Relaxed structures: Cd2SSe

Films of Cd2SSe with (11-20) faces were cut to different thicknesses. Each has the bulk's composition, and bare surfaces. Indices refer to the conventional cell of the ordered crystal (R-3m). On the cubic axes of the simpler crystal in which S and Se aren't told apart, (11-20) is of the type {110}. The in-plane lattice was held at the bulk's, and all atoms relaxed.

The (11-20) surface of Cd2SSe (R-3m), 6.0 Å film, relaxed in PBE (VASP):
12
Lattice="6.8933 0.0003 0 -2.2903 6.4894 0 0 0 16.9748" pbc="T T F"
Se 3.447 0 6.467
Cd 1.049 1.639 6.628
S -1.145 3.245 6.584
Cd 3.554 4.851 6.628
S 0 0 8.487
Cd 4.633 1.613 8.487
Se 2.301 3.245 8.487
Cd -0.03 4.876 8.487
Cd 1.049 1.639 10.347
Cd 3.554 4.851 10.347
S -1.145 3.245 10.39
Se 3.447 0 10.508
